Relaxed structures: MnCoSi

Films of MnCoSi with (100) faces were cut to different thicknesses. Each has the bulk's composition, and bare surfaces. The in-plane lattice was held at the bulk's, and all atoms relaxed.

The (100) surface of MnCoSi (Pnma), 5.6 Å film, spin-polarized, relaxed in PBEsol (Quantum ESPRESSO):
12
Lattice="3.6026 0 0 0 6.7832 0 0 0 18.2718" pbc="T T F"
Mn 0.901 1.215 6.711
Co 0.901 3.706 7.449
Si 2.702 2.505 7.558
Si 0.901 5.889 7.778
Co 2.702 0.368 8.248
Mn 2.702 4.633 8.905
Mn 0.901 2.151 9.367
Co 0.901 6.415 10.024
Si 2.702 0.894 10.494
Si 0.901 4.278 10.714
Co 2.702 3.077 10.823
Mn 2.702 5.568 11.561

The (100) surface of MnCoSi (Pnma), 8.4 Å film, spin-polarized, relaxed in PBEsol (Quantum ESPRESSO):
18
Lattice="3.6026 0 0 0 6.7832 0 0 0 21.0781" pbc="T T F"
Mn 0.901 1.231 6.67
Si 2.702 2.524 7.538
Co 0.901 3.725 7.454
Si 0.901 5.911 7.766
Co 2.702 0.395 8.235
Mn 2.702 4.656 8.946
Mn 0.901 2.183 9.342
Co 0.901 6.42 10.008
Si 2.702 0.883 10.448
Si 0.901 4.275 10.63
Co 2.702 3.029 11.07
Mn 2.702 5.574 11.736
Mn 0.901 1.265 12.132
Co 0.901 3.787 12.843
Si 2.702 2.519 13.312
Si 0.901 5.915 13.54
Co 2.702 0.334 13.624
Mn 2.702 4.623 14.408

The (100) surface of MnCoSi (Pnma), 11.2 Å film, spin-polarized, relaxed in PBEsol (Quantum ESPRESSO):
24
Lattice="3.6026 0 0 0 6.7832 0 0 0 23.8845" pbc="T T F"
Mn 0.901 1.255 6.671
Co 0.901 3.724 7.47
Si 2.702 2.532 7.576
Si 0.901 5.915 7.729
Co 2.702 0.394 8.22
Mn 2.702 4.677 8.956
Mn 0.901 2.17 9.362
Co 0.901 6.398 9.965
Si 2.702 0.841 10.457
Si 0.901 4.284 10.643
Co 2.702 3.012 11.044
Mn 2.702 5.574 11.776
Mn 0.901 1.209 12.109
Co 0.901 3.772 12.841
Si 2.702 2.499 13.242
Si 0.901 5.943 13.427
Co 2.702 0.385 13.919
Mn 2.702 4.614 14.523
Mn 0.901 2.106 14.928
Co 0.901 6.389 15.664
Si 2.702 0.868 16.156
Si 0.901 4.251 16.309
Co 2.702 3.06 16.415
Mn 2.702 5.528 17.213
